Relaxed structures: HfRh4Zn2Ga

In HfRh4Zn2Ga, every Ga atom was replaced by Al or Si. Each began in the structure of HfRh4Zn2Ga, and the atoms and the lattice relaxed within its symmetry.

HfRh4Zn2Ga (P4/mmm), relaxed in LDA (VASP):
{"group": "P4/mmm", "cell": {"a": 4.237, "c": 6.097}, "sites": [["Ga", "1d", 0.5, 0.5, 0.5], ["Hf", "1a", 0, 0, 0], ["Rh", "4i", 0, 0.5, 0.2617], ["Zn", "1b", 0, 0, 0.5], ["Zn", "1c", 0.5, 0.5, 0]]}

HfRh4Zn2Ga (P4/mmm), relaxed in TM (VASP):
{"group": "P4/mmm", "cell": {"a": 4.275, "c": 6.162}, "sites": [["Ga", "1d", 0.5, 0.5, 0.5], ["Hf", "1a", 0, 0, 0], ["Rh", "4i", 0, 0.5, 0.2615], ["Zn", "1b", 0, 0, 0.5], ["Zn", "1c", 0.5, 0.5, 0]]}

HfRh4Zn2Ga (P4/mmm), relaxed in SCAN (VASP):
{"group": "P4/mmm", "cell": {"a": 4.274, "c": 6.125}, "sites": [["Ga", "1d", 0.5, 0.5, 0.5], ["Hf", "1a", 0, 0, 0], ["Rh", "4i", 0, 0.5, 0.2612], ["Zn", "1b", 0, 0, 0.5], ["Zn", "1c", 0.5, 0.5, 0]]}

HfRh4Zn2Ga (P4/mmm), relaxed in HSE06 (our DFT code):
{"group": "P4/mmm", "cell": {"a": 4.303, "c": 6.145}, "sites": [["Ga", "1d", 0.5, 0.5, 0.5], ["Hf", "1a", 0, 0, 0], ["Rh", "4i", 0, 0.5, 0.2615], ["Zn", "1b", 0, 0, 0.5], ["Zn", "1c", 0.5, 0.5, 0]]}

HfRh4Zn2Al (P4/mmm), relaxed in TM (VASP):
{"group": "P4/mmm", "cell": {"a": 4.278, "c": 6.137}, "sites": [["Al", "1d", 0.5, 0.5, 0.5], ["Hf", "1a", 0, 0, 0], ["Rh", "4i", 0, 0.5, 0.262], ["Zn", "1b", 0, 0, 0.5], ["Zn", "1c", 0.5, 0.5, 0]]}

HfRh4Zn2Al (P4/mmm), relaxed in LDA (SIESTA):
{"group": "P4/mmm", "cell": {"a": 4.232, "c": 6.077}, "sites": [["Al", "1d", 0.5, 0.5, 0.5], ["Hf", "1a", 0, 0, 0], ["Rh", "4i", 0, 0.5, 0.2617], ["Zn", "1b", 0, 0, 0.5], ["Zn", "1c", 0.5, 0.5, 0]]}

HfRh4Zn2Si (P4/mmm), relaxed in LDA (VASP):
{"group": "P4/mmm", "cell": {"a": 4.148, "c": 6.262}, "sites": [["Hf", "1a", 0, 0, 0], ["Rh", "4i", 0, 0.5, 0.27], ["Si", "1d", 0.5, 0.5, 0.5], ["Zn", "1b", 0, 0, 0.5], ["Zn", "1c", 0.5, 0.5, 0]]}

HfRh4Zn2Si (P4/mmm), relaxed in TM (VASP):
{"group": "P4/mmm", "cell": {"a": 4.179, "c": 6.327}, "sites": [["Hf", "1a", 0, 0, 0], ["Rh", "4i", 0, 0.5, 0.2703], ["Si", "1d", 0.5, 0.5, 0.5], ["Zn", "1b", 0, 0, 0.5], ["Zn", "1c", 0.5, 0.5, 0]]}

HfRh4Zn2Si (P4/mmm), relaxed in SCAN (VASP):
{"group": "P4/mmm", "cell": {"a": 4.177, "c": 6.265}, "sites": [["Hf", "1a", 0, 0, 0], ["Rh", "4i", 0, 0.5, 0.2705], ["Si", "1d", 0.5, 0.5, 0.5], ["Zn", "1b", 0, 0, 0.5], ["Zn", "1c", 0.5, 0.5, 0]]}
